Relaxed structures: ZrC

One point defect at a time was put into ZrC: Zr vacancy; Zr interstitial. The perfect cell has 54 atoms. Its lattice was held, and the atoms relaxed.

A neutral Zr vacancy in ZrC (Fm-3m), 54-atom cell, relaxed in r2SCAN (VASP):
{"group": "Fm-3m", "cell": {"a": 14.14}, "sites": [["C", "4b", 0, 0, 0.5], ["C", "24e", 0, 0, 0.1749], ["C", "32f", 0.1661, 0.1661, 0.1661], ["C", "48i", 0, 0.1666, 0.3334], ["Zr", "24e", 0, 0, 0.3325], ["Zr", "32f", 0.1666, 0.1666, 0.3334], ["Zr", "48h", 0, 0.1651, 0.1651]]}

A neutral Zr vacancy in ZrC (Fm-3m), 54-atom cell, relaxed in PBEsol (Quantum ESPRESSO):
{"group": "Fm-3m", "cell": {"a": 14.004}, "sites": [["C", "4b", 0, 0, 0.5], ["C", "24e", 0, 0, 0.1739], ["C", "32f", 0.1661, 0.1661, 0.1661], ["C", "48i", 0, 0.1667, 0.3333], ["Zr", "24e", 0, 0, 0.3327], ["Zr", "32f", 0.1666, 0.1666, 0.3334], ["Zr", "48h", 0, 0.1653, 0.1653]]}

A neutral Zr interstitial in ZrC (Fm-3m), 54-atom cell, relaxed in r2SCAN (VASP):
{"group": "F-43m", "cell": {"a": 14.14}, "sites": [["C", "4b", 0, 0, 0.5], ["C", "16e", 0.164, 0.164, 0.836], ["C", "16e", 0.166, 0.166, 0.166], ["C", "24f", 0, 0, 0.1661], ["C", "48h", 0.0032, 0.1656, 0.3344], ["Zr", "4a", 0, 0, 0], ["Zr", "4d", 0.25, 0.25, 0.75], ["Zr", "16e", 0.15, 0.15, 0.65], ["Zr", "16e", 0.1675, 0.1675, 0.3325], ["Zr", "24f", 0, 0, 0.3339], ["Zr", "48h", 0.001, 0.1661, 0.1661]]}

A neutral Zr interstitial in ZrC (Fm-3m), 54-atom cell, relaxed in PBEsol (Quantum ESPRESSO):
{"group": "F-43m", "cell": {"a": 14.004}, "sites": [["C", "4d", 0.25, 0.25, 0.75], ["C", "16e", 0.0839, 0.0839, 0.4161], ["C", "16e", 0.0863, 0.0863, 0.0863], ["C", "24g", 0.0838, 0.25, 0.25], ["C", "48h", 0.0843, 0.0843, 0.7464], ["Zr", "4a", 0, 0, 0], ["Zr", "4c", 0.25, 0.25, 0.25], ["Zr", "16e", 0.0824, 0.0824, 0.5824], ["Zr", "16e", 0.0997, 0.0997, 0.9003], ["Zr", "24g", 0.0838, 0.25, 0.75], ["Zr", "48h", 0.0837, 0.0837, 0.2511]]}
